Relaxed structures: TiRhAg2

In TiRhAg2 at 4.5 GPa, every Ag atom was replaced by Al, Co or Ni. Each began in the structure of TiRhAg2, and the atoms and the lattice relaxed at 4.5 GPa within its symmetry.

TiRhAg2 (I4/mmm), at 4.5 GPa, relaxed in r2SCAN-L (VASP):
{"group": "I4/mmm", "cell": {"a": 3.744, "c": 8.847}, "sites": [["Ag", "4d", 0, 0.5, 0.25], ["Rh", "2b", 0, 0, 0.5], ["Ti", "2a", 0, 0, 0]]}

TiRhAg2 (I4/mmm), at 4.5 GPa, relaxed in HISS (our DFT code):
{"group": "I4/mmm", "cell": {"a": 3.692, "c": 8.891}, "sites": [["Ag", "4d", 0, 0.5, 0.25], ["Rh", "2b", 0, 0, 0.5], ["Ti", "2a", 0, 0, 0]]}

TiRhAl2 (I4/mmm), at 4.5 GPa, spin-polarized, relaxed in r2SCAN (our DFT code):
{"group": "I4/mmm", "cell": {"a": 4.413, "c": 5.826}, "sites": [["Al", "4d", 0, 0.5, 0.25], ["Rh", "2b", 0, 0, 0.5], ["Ti", "2a", 0, 0, 0]]}

TiRhAl2 (I4/mmm), at 4.5 GPa, spin-polarized, relaxed in PBEsol (our DFT code):
{"group": "I4/mmm", "cell": {"a": 4.382, "c": 5.836}, "sites": [["Al", "4d", 0, 0.5, 0.25], ["Rh", "2b", 0, 0, 0.5], ["Ti", "2a", 0, 0, 0]]}

TiRhAl2 (I4/mmm), at 4.5 GPa, spin-polarized, relaxed in LDA (VASP):
{"group": "I4/mmm", "cell": {"a": 4.344, "c": 5.814}, "sites": [["Al", "4d", 0, 0.5, 0.25], ["Rh", "2b", 0, 0, 0.5], ["Ti", "2a", 0, 0, 0]]}

TiRhAl2 (I4/mmm), at 4.5 GPa, spin-polarized, relaxed in r2SCAN-L (VASP):
{"group": "I4/mmm", "cell": {"a": 4.426, "c": 5.828}, "sites": [["Al", "4d", 0, 0.5, 0.25], ["Rh", "2b", 0, 0, 0.5], ["Ti", "2a", 0, 0, 0]]}

TiRhAl2 (I4/mmm), at 4.5 GPa, spin-polarized, relaxed in HSE06 (our DFT code):
{"group": "I4/mmm", "cell": {"a": 4.41, "c": 5.802}, "sites": [["Al", "4d", 0, 0.5, 0.25], ["Rh", "2b", 0, 0, 0.5], ["Ti", "2a", 0, 0, 0]]}

TiRhAl2 (I4/mmm), at 4.5 GPa, spin-polarized, relaxed in HISS (our DFT code):
{"group": "I4/mmm", "cell": {"a": 4.392, "c": 5.806}, "sites": [["Al", "4d", 0, 0.5, 0.25], ["Rh", "2b", 0, 0, 0.5], ["Ti", "2a", 0, 0, 0]]}

TiRhCo2 (I4/mmm), at 4.5 GPa, relaxed in r2SCAN (our DFT code):
{"group": "I4/mmm", "cell": {"a": 3.628, "c": 7.248}, "sites": [["Co", "4d", 0, 0.5, 0.25], ["Rh", "2b", 0, 0, 0.5], ["Ti", "2a", 0, 0, 0]]}

TiRhCo2 (I4/mmm), at 4.5 GPa, relaxed in PBEsol (our DFT code):
{"group": "I4/mmm", "cell": {"a": 3.613, "c": 7.214}, "sites": [["Co", "4d", 0, 0.5, 0.25], ["Rh", "2b", 0, 0, 0.5], ["Ti", "2a", 0, 0, 0]]}

TiRhCo2 (I4/mmm), at 4.5 GPa, relaxed in LDA (VASP):
{"group": "I4/mmm", "cell": {"a": 3.586, "c": 7.137}, "sites": [["Co", "4d", 0, 0.5, 0.25], ["Rh", "2b", 0, 0, 0.5], ["Ti", "2a", 0, 0, 0]]}

TiRhCo2 (I4/mmm), at 4.5 GPa, relaxed in r2SCAN-L (VASP):
{"group": "I4/mmm", "cell": {"a": 3.647, "c": 7.272}, "sites": [["Co", "4d", 0, 0.5, 0.25], ["Rh", "2b", 0, 0, 0.5], ["Ti", "2a", 0, 0, 0]]}

TiRhCo2 (I4/mmm), at 4.5 GPa, relaxed in HSE06 (our DFT code):
{"group": "I4/mmm", "cell": {"a": 3.619, "c": 7.192}, "sites": [["Co", "4d", 0, 0.5, 0.25], ["Rh", "2b", 0, 0, 0.5], ["Ti", "2a", 0, 0, 0]]}

TiRhCo2 (I4/mmm), at 4.5 GPa, relaxed in HISS (our DFT code):
{"group": "I4/mmm", "cell": {"a": 3.612, "c": 7.144}, "sites": [["Co", "4d", 0, 0.5, 0.25], ["Rh", "2b", 0, 0, 0.5], ["Ti", "2a", 0, 0, 0]]}

TiRhNi2 (I4/mmm), at 4.5 GPa, spin-polarized, relaxed in r2SCAN (our DFT code):
{"group": "I4/mmm", "cell": {"a": 3.588, "c": 7.556}, "sites": [["Ni", "4d", 0, 0.5, 0.25], ["Rh", "2b", 0, 0, 0.5], ["Ti", "2a", 0, 0, 0]]}

TiRhNi2 (I4/mmm), at 4.5 GPa, spin-polarized, relaxed in PBEsol (our DFT code):
{"group": "I4/mmm", "cell": {"a": 3.587, "c": 7.438}, "sites": [["Ni", "4d", 0, 0.5, 0.25], ["Rh", "2b", 0, 0, 0.5], ["Ti", "2a", 0, 0, 0]]}

TiRhNi2 (I4/mmm), at 4.5 GPa, spin-polarized, relaxed in LDA (VASP):
{"group": "I4/mmm", "cell": {"a": 3.572, "c": 7.311}, "sites": [["Ni", "4d", 0, 0.5, 0.25], ["Rh", "2b", 0, 0, 0.5], ["Ti", "2a", 0, 0, 0]]}

TiRhNi2 (I4/mmm), at 4.5 GPa, spin-polarized, relaxed in r2SCAN-L (VASP):
{"group": "I4/mmm", "cell": {"a": 3.612, "c": 7.571}, "sites": [["Ni", "4d", 0, 0.5, 0.25], ["Rh", "2b", 0, 0, 0.5], ["Ti", "2a", 0, 0, 0]]}
